Relaxed structures: SrRhZn

In SrRhZn, every Rh atom was replaced by Ru, Pd or Ir. Each began in the structure of SrRhZn, and the atoms and the lattice relaxed within its symmetry.

SrRhZn (P-6m2), relaxed in PBEsol (our DFT code):
{"group": "P-6m2", "cell": {"a": 4.247, "c": 4.288}, "sites": [["Rh", "1d", "1/3", "2/3", 0.5], ["Sr", "1a", 0, 0, 0], ["Zn", "1f", "2/3", "1/3", 0.5]]}

SrRhZn (P-6m2), relaxed in AM05 (VASP):
{"group": "P-6m2", "cell": {"a": 4.258, "c": 4.308}, "sites": [["Rh", "1d", "1/3", "2/3", 0.5], ["Sr", "1a", 0, 0, 0], ["Zn", "1f", "2/3", "1/3", 0.5]]}

SrRhZn (P-6m2), relaxed in mBEEF (VASP):
{"group": "P-6m2", "cell": {"a": 4.283, "c": 4.435}, "sites": [["Rh", "1d", "1/3", "2/3", 0.5], ["Sr", "1a", 0, 0, 0], ["Zn", "1f", "2/3", "1/3", 0.5]]}

SrRhZn (P-6m2), relaxed in MS2 (GPAW):
{"group": "P-6m2", "cell": {"a": 4.262, "c": 4.378}, "sites": [["Rh", "1d", "1/3", "2/3", 0.5], ["Sr", "1a", 0, 0, 0], ["Zn", "1f", "2/3", "1/3", 0.5]]}

SrRhZn (P-6m2), relaxed in HSE06 (our DFT code):
{"group": "P-6m2", "cell": {"a": 4.304, "c": 4.356}, "sites": [["Rh", "1d", "1/3", "2/3", 0.5], ["Sr", "1a", 0, 0, 0], ["Zn", "1f", "2/3", "1/3", 0.5]]}

SrRhZn (P-6m2), relaxed in HSEsol (our DFT code):
{"group": "P-6m2", "cell": {"a": 4.254, "c": 4.289}, "sites": [["Rh", "1d", "1/3", "2/3", 0.5], ["Sr", "1a", 0, 0, 0], ["Zn", "1f", "2/3", "1/3", 0.5]]}

SrRhZn (P-6m2), relaxed in vdW-DF (SIESTA):
{"group": "P-6m2", "cell": {"a": 4.395, "c": 4.407}, "sites": [["Rh", "1d", "1/3", "2/3", 0.5], ["Sr", "1a", 0, 0, 0], ["Zn", "1f", "2/3", "1/3", 0.5]]}

SrRuZn (P-6m2), relaxed in PBEsol (our DFT code):
{"group": "P-6m2", "cell": {"a": 4.28, "c": 4.133}, "sites": [["Ru", "1d", "1/3", "2/3", 0.5], ["Sr", "1a", 0, 0, 0], ["Zn", "1f", "2/3", "1/3", 0.5]]}

SrRuZn (P-6m2), relaxed in AM05 (VASP):
{"group": "P-6m2", "cell": {"a": 4.29, "c": 4.15}, "sites": [["Ru", "1d", "1/3", "2/3", 0.5], ["Sr", "1a", 0, 0, 0], ["Zn", "1f", "2/3", "1/3", 0.5]]}

SrRuZn (P-6m2), relaxed in mBEEF (VASP):
{"group": "P-6m2", "cell": {"a": 4.321, "c": 4.215}, "sites": [["Ru", "1d", "1/3", "2/3", 0.5], ["Sr", "1a", 0, 0, 0], ["Zn", "1f", "2/3", "1/3", 0.5]]}

SrRuZn (P-6m2), relaxed in MS2 (GPAW):
{"group": "P-6m2", "cell": {"a": 4.289, "c": 4.246}, "sites": [["Ru", "1d", "1/3", "2/3", 0.5], ["Sr", "1a", 0, 0, 0], ["Zn", "1f", "2/3", "1/3", 0.5]]}

SrRuZn (P-6m2), relaxed in HSE06 (our DFT code):
{"group": "P-6m2", "cell": {"a": 4.353, "c": 4.132}, "sites": [["Ru", "1d", "1/3", "2/3", 0.5], ["Sr", "1a", 0, 0, 0], ["Zn", "1f", "2/3", "1/3", 0.5]]}

SrRuZn (P-6m2), relaxed in HSEsol (our DFT code) (doubtful: it relaxed to a cell whose proportions differ from the given one's by over 8%):
{"group": "P-6m2", "cell": {"a": 4.309, "c": 4.048}, "sites": [["Ru", "1d", "1/3", "2/3", 0.5], ["Sr", "1a", 0, 0, 0], ["Zn", "1f", "2/3", "1/3", 0.5]]}

SrRuZn (P-6m2), relaxed in vdW-DF (SIESTA):
{"group": "P-6m2", "cell": {"a": 4.42, "c": 4.299}, "sites": [["Ru", "1d", "1/3", "2/3", 0.5], ["Sr", "1a", 0, 0, 0], ["Zn", "1f", "2/3", "1/3", 0.5]]}

SrPdZn (P-6m2), relaxed in PBEsol (our DFT code):
{"group": "P-6m2", "cell": {"a": 4.368, "c": 4.204}, "sites": [["Pd", "1d", "1/3", "2/3", 0.5], ["Sr", "1a", 0, 0, 0], ["Zn", "1f", "2/3", "1/3", 0.5]]}

SrPdZn (P-6m2), relaxed in AM05 (VASP):
{"group": "P-6m2", "cell": {"a": 4.381, "c": 4.225}, "sites": [["Pd", "1d", "1/3", "2/3", 0.5], ["Sr", "1a", 0, 0, 0], ["Zn", "1f", "2/3", "1/3", 0.5]]}

SrPdZn (P-6m2), relaxed in HSE06 (our DFT code):
{"group": "P-6m2", "cell": {"a": 4.435, "c": 4.337}, "sites": [["Pd", "1d", "1/3", "2/3", 0.5], ["Sr", "1a", 0, 0, 0], ["Zn", "1f", "2/3", "1/3", 0.5]]}

SrPdZn (P-6m2), relaxed in HSEsol (our DFT code):
{"group": "P-6m2", "cell": {"a": 4.376, "c": 4.271}, "sites": [["Pd", "1d", "1/3", "2/3", 0.5], ["Sr", "1a", 0, 0, 0], ["Zn", "1f", "2/3", "1/3", 0.5]]}

SrPdZn (P-6m2), relaxed in vdW-DF (SIESTA):
{"group": "P-6m2", "cell": {"a": 4.546, "c": 4.32}, "sites": [["Pd", "1d", "1/3", "2/3", 0.5], ["Sr", "1a", 0, 0, 0], ["Zn", "1f", "2/3", "1/3", 0.5]]}

SrIrZn (P-6m2), relaxed in PBEsol (our DFT code):
{"group": "P-6m2", "cell": {"a": 4.248, "c": 4.262}, "sites": [["Ir", "1d", "1/3", "2/3", 0.5], ["Sr", "1a", 0, 0, 0], ["Zn", "1f", "2/3", "1/3", 0.5]]}

SrIrZn (P-6m2), relaxed in AM05 (VASP):
{"group": "P-6m2", "cell": {"a": 4.257, "c": 4.278}, "sites": [["Ir", "1d", "1/3", "2/3", 0.5], ["Sr", "1a", 0, 0, 0], ["Zn", "1f", "2/3", "1/3", 0.5]]}

SrIrZn (P-6m2), relaxed in mBEEF (VASP):
{"group": "P-6m2", "cell": {"a": 4.25, "c": 4.403}, "sites": [["Ir", "1d", "1/3", "2/3", 0.5], ["Sr", "1a", 0, 0, 0], ["Zn", "1f", "2/3", "1/3", 0.5]]}

SrIrZn (P-6m2), relaxed in MS2 (GPAW):
{"group": "P-6m2", "cell": {"a": 4.246, "c": 4.352}, "sites": [["Ir", "1d", "1/3", "2/3", 0.5], ["Sr", "1a", 0, 0, 0], ["Zn", "1f", "2/3", "1/3", 0.5]]}

SrIrZn (P-6m2), relaxed in HSE06 (our DFT code):
{"group": "P-6m2", "cell": {"a": 4.286, "c": 4.365}, "sites": [["Ir", "1d", "1/3", "2/3", 0.5], ["Sr", "1a", 0, 0, 0], ["Zn", "1f", "2/3", "1/3", 0.5]]}

SrIrZn (P-6m2), relaxed in HSEsol (our DFT code):
{"group": "P-6m2", "cell": {"a": 4.242, "c": 4.301}, "sites": [["Ir", "1d", "1/3", "2/3", 0.5], ["Sr", "1a", 0, 0, 0], ["Zn", "1f", "2/3", "1/3", 0.5]]}

SrIrZn (P-6m2), relaxed in vdW-DF (SIESTA):
{"group": "P-6m2", "cell": {"a": 4.388, "c": 4.398}, "sites": [["Ir", "1d", "1/3", "2/3", 0.5], ["Sr", "1a", 0, 0, 0], ["Zn", "1f", "2/3", "1/3", 0.5]]}
